Relaxed structures: SrMn2P2

One point defect at a time was put into SrMn2P2: P vacancy; Mn vacancy. The perfect cell has 30 atoms. Its lattice was held, and the atoms relaxed.

A neutral P vacancy in SrMn2P2 (P-3m1), 30-atom cell, spin-polarized, relaxed in PBEsol (Quantum ESPRESSO):
{"group": "P31m", "cell": {"a": 6.53, "c": 14.09}, "sites": [["Mn", "1a", 0, 0, 0.1967], ["Mn", "1a", 0, 0, 0.6937], ["Mn", "2b", "1/3", "2/3", 0.1954], ["Mn", "2b", "1/3", "2/3", 0.6939], ["Mn", "3c", 0, 0.6665, 0.8047], ["Mn", "3c", 0, 0.6737, 0.307], ["P", "1a", 0, 0, 0.8519], ["P", "2b", "1/3", "2/3", 0.3538], ["P", "2b", "1/3", "2/3", 0.8522], ["P", "3c", 0, 0.6623, 0.1479], ["P", "3c", 0, 0.6662, 0.6462], ["Sr", "3c", 0, 0.3308, 0.4993], ["Sr", "3c", 0, 0.3334, 0.9999]]}

A neutral Mn vacancy in SrMn2P2 (P-3m1), 30-atom cell, spin-polarized, relaxed in PBEsol (Quantum ESPRESSO):
{"group": "P31m", "cell": {"a": 6.53, "c": 14.09}, "sites": [["Mn", "1a", 0, 0, 0.6947], ["Mn", "2b", "1/3", "2/3", 0.1948], ["Mn", "2b", "1/3", "2/3", 0.6949], ["Mn", "3c", 0, 0.6648, 0.3048], ["Mn", "3c", 0, 0.6663, 0.8058], ["P", "1a", 0, 0, 0.3502], ["P", "1a", 0, 0, 0.8528], ["P", "2b", "1/3", "2/3", 0.3523], ["P", "2b", "1/3", "2/3", 0.853], ["P", "3c", 0, 0.6485, 0.1471], ["P", "3c", 0, 0.6662, 0.6475], ["Sr", "3c", 0, 0.3302, 0.0012], ["Sr", "3c", 0, 0.3318, 0.4994]]}
